Relaxed structures: YSi2

A uniaxial stress strained YSi2 along [100]. Positive strain is tensile. The atoms and the rest of the lattice relaxed, so that the only stress is the imposed one.

YSi2 (I41/amd), relaxed in r2SCAN+D3(BJ)-ATM+SOC:
{"group": "I4_1/amd", "origin": 2, "cell": {"a": 3.96, "c": 14.475}, "sites": [["Si", "8e", 0, 0.25, 0.7926], ["Y", "4b", 0, 0.25, 0.375]]}

YSi2 (I41/amd), -3% uniaxial strain along [100], relaxed in r2SCAN:
{"group": "Imma", "cell": {"a": 3.858, "b": 4.014, "c": 14.777}, "sites": [["Si", "4e", 0, 0.25, 0.7955], ["Si", "4e", 0, 0.25, 0.959], ["Y", "4e", 0, 0.25, 0.3757]]}

YSi2 (I41/amd), -3% uniaxial strain along [100], relaxed in PBEsol:
{"group": "Imma", "cell": {"a": 3.799, "b": 3.976, "c": 14.755}, "sites": [["Si", "4e", 0, 0.25, 0.5414], ["Si", "4e", 0, 0.25, 0.704], ["Y", "4e", 0, 0.25, 0.1245]]}

YSi2 (I41/amd), -3% uniaxial strain along [100], relaxed in r2SCAN+D3(BJ)-ATM+SOC:
{"group": "Imma", "cell": {"a": 3.841, "b": 3.997, "c": 14.698}, "sites": [["Si", "4e", 0, 0.25, 0.7954], ["Si", "4e", 0, 0.25, 0.9589], ["Y", "4e", 0, 0.25, 0.3755]]}

YSi2 (I41/amd), -3% uniaxial strain along [100], relaxed in HISS:
{"group": "Imma", "cell": {"a": 3.787, "b": 3.982, "c": 14.873}, "sites": [["Si", "4e", 0, 0.25, 0.5409], ["Si", "4e", 0, 0.25, 0.7045], ["Y", "4e", 0, 0.25, 0.1249]]}

YSi2 (I41/amd), -3% uniaxial strain along [100], relaxed in HSE06:
{"group": "Imma", "cell": {"a": 3.793, "b": 3.991, "c": 14.954}, "sites": [["Si", "4e", 0, 0.25, 0.5411], ["Si", "4e", 0, 0.25, 0.7042], ["Y", "4e", 0, 0.25, 0.1249]]}

YSi2 (I41/amd), -1.5% uniaxial strain along [100], relaxed in r2SCAN:
{"group": "Imma", "cell": {"a": 3.917, "b": 3.995, "c": 14.691}, "sites": [["Si", "4e", 0, 0.25, 0.5417], ["Si", "4e", 0, 0.25, 0.7056], ["Y", "4e", 0, 0.25, 0.1244]]}

YSi2 (I41/amd), -1.5% uniaxial strain along [100], relaxed in PBEsol:
{"group": "Imma", "cell": {"a": 3.858, "b": 3.951, "c": 14.697}, "sites": [["Si", "4e", 0, 0.25, 0.7951], ["Si", "4e", 0, 0.25, 0.9579], ["Y", "4e", 0, 0.25, 0.3755]]}

YSi2 (I41/amd), -1.5% uniaxial strain along [100], relaxed in r2SCAN+D3(BJ)-ATM+SOC:
{"group": "Imma", "cell": {"a": 3.901, "b": 3.977, "c": 14.614}, "sites": [["Si", "4e", 0, 0.25, 0.5418], ["Si", "4e", 0, 0.25, 0.7058], ["Y", "4e", 0, 0.25, 0.1245]]}

YSi2 (I41/amd), -1.5% uniaxial strain along [100], relaxed in HISS:
{"group": "Imma", "cell": {"a": 3.845, "b": 3.933, "c": 14.919}, "sites": [["Si", "4e", 0, 0.25, 0.7943], ["Si", "4e", 0, 0.25, 0.9577], ["Y", "4e", 0, 0.25, 0.3749]]}

YSi2 (I41/amd), -1.5% uniaxial strain along [100], relaxed in HSE06:
{"group": "Imma", "cell": {"a": 3.852, "b": 3.942, "c": 14.999}, "sites": [["Si", "4e", 0, 0.25, 0.7947], ["Si", "4e", 0, 0.25, 0.9574], ["Y", "4e", 0, 0.25, 0.375]]}

YSi2 (I41/amd), +1.5% uniaxial strain along [100], relaxed in r2SCAN:
{"group": "Imma", "cell": {"a": 3.966, "b": 4.037, "c": 14.434}, "sites": [["Si", "4e", 0, 0.25, 0.5415], ["Si", "4e", 0, 0.25, 0.7067], ["Y", "4e", 0, 0.25, 0.1248]]}

YSi2 (I41/amd), +1.5% uniaxial strain along [100], relaxed in PBEsol:
{"group": "Imma", "cell": {"a": 3.878, "b": 3.975, "c": 14.609}, "sites": [["Si", "4e", 0, 0.25, 0.7949], ["Si", "4e", 0, 0.25, 0.9582], ["Y", "4e", 0, 0.25, 0.3755]]}

YSi2 (I41/amd), +1.5% uniaxial strain along [100], relaxed in r2SCAN+D3(BJ)-ATM+SOC:
{"group": "Imma", "cell": {"a": 3.951, "b": 4.02, "c": 14.351}, "sites": [["Si", "4e", 0, 0.25, 0.7932], ["Si", "4e", 0, 0.25, 0.9585], ["Y", "4e", 0, 0.25, 0.3751]]}

YSi2 (I41/amd), +1.5% uniaxial strain along [100], relaxed in HISS:
{"group": "Imma", "cell": {"a": 3.888, "b": 3.962, "c": 14.764}, "sites": [["Si", "4e", 0, 0.25, 0.5417], ["Si", "4e", 0, 0.25, 0.7058], ["Y", "4e", 0, 0.25, 0.1247]]}

YSi2 (I41/amd), +1.5% uniaxial strain along [100], relaxed in HSE06:
{"group": "Imma", "cell": {"a": 3.895, "b": 3.969, "c": 14.856}, "sites": [["Si", "4e", 0, 0.25, 0.542], ["Si", "4e", 0, 0.25, 0.7055], ["Y", "4e", 0, 0.25, 0.1249]]}

YSi2 (I41/amd), +3% uniaxial strain along [100], relaxed in r2SCAN:
{"group": "Imma", "cell": {"a": 3.987, "b": 4.096, "c": 14.167}, "sites": [["Si", "4e", 0, 0.25, 0.7933], ["Si", "4e", 0, 0.25, 0.96], ["Y", "4e", 0, 0.25, 0.375]]}

YSi2 (I41/amd), +3% uniaxial strain along [100], relaxed in PBEsol:
{"group": "Imma", "cell": {"a": 3.859, "b": 4.034, "c": 14.535}, "sites": [["Si", "4e", 0, 0.25, 0.7957], ["Si", "4e", 0, 0.25, 0.9594], ["Y", "4e", 0, 0.25, 0.3754]]}

YSi2 (I41/amd), +3% uniaxial strain along [100], relaxed in r2SCAN+D3(BJ)-ATM+SOC:
{"group": "Imma", "cell": {"a": 3.967, "b": 4.079, "c": 14.115}, "sites": [["Si", "4e", 0, 0.25, 0.7933], ["Si", "4e", 0, 0.25, 0.96], ["Y", "4e", 0, 0.25, 0.3749]]}

YSi2 (I41/amd), +3% uniaxial strain along [100], relaxed in HISS:
{"group": "Imma", "cell": {"a": 3.88, "b": 4.021, "c": 14.615}, "sites": [["Si", "4e", 0, 0.25, 0.7949], ["Si", "4e", 0, 0.25, 0.9595], ["Y", "4e", 0, 0.25, 0.3755]]}

YSi2 (I41/amd), +3% uniaxial strain along [100], relaxed in HSE06:
{"group": "Imma", "cell": {"a": 3.881, "b": 4.027, "c": 14.747}, "sites": [["Si", "4e", 0, 0.25, 0.5408], ["Si", "4e", 0, 0.25, 0.7048], ["Y", "4e", 0, 0.25, 0.1247]]}

YSi2 (I41/amd), +3% uniaxial strain along [100], other dimensions held, relaxed in r2SCAN:
{"group": "Imma", "cell": {"a": 3.977, "b": 4.096, "c": 14.553}, "sites": [["Si", "4e", 0, 0.25, 0.5407], ["Si", "4e", 0, 0.25, 0.7058], ["Y", "4e", 0, 0.25, 0.1244]]}

YSi2 (I41/amd), +3% uniaxial strain along [100], other dimensions held, relaxed in PBEsol:
{"group": "Imma", "cell": {"a": 3.916, "b": 4.034, "c": 14.637}, "sites": [["Si", "4e", 0, 0.25, 0.795], ["Si", "4e", 0, 0.25, 0.9586], ["Y", "4e", 0, 0.25, 0.3755]]}

YSi2 (I41/amd), +3% uniaxial strain along [100], other dimensions held, relaxed in r2SCAN+D3(BJ)-ATM+SOC:
{"group": "Imma", "cell": {"a": 3.96, "b": 4.079, "c": 14.476}, "sites": [["Si", "4e", 0, 0.25, 0.7941], ["Si", "4e", 0, 0.25, 0.9593], ["Y", "4e", 0, 0.25, 0.3755]]}

YSi2 (I41/amd), +3% uniaxial strain along [100], other dimensions held, relaxed in HISS:
{"group": "Imma", "cell": {"a": 3.904, "b": 4.021, "c": 14.895}, "sites": [["Si", "4e", 0, 0.25, 0.7947], ["Si", "4e", 0, 0.25, 0.9587], ["Y", "4e", 0, 0.25, 0.3754]]}

YSi2 (I41/amd), +3% uniaxial strain along [100], other dimensions held, relaxed in HSE06:
{"group": "Imma", "cell": {"a": 3.91, "b": 4.027, "c": 14.989}, "sites": [["Si", "4e", 0, 0.25, 0.795], ["Si", "4e", 0, 0.25, 0.9584], ["Y", "4e", 0, 0.25, 0.3753]]}
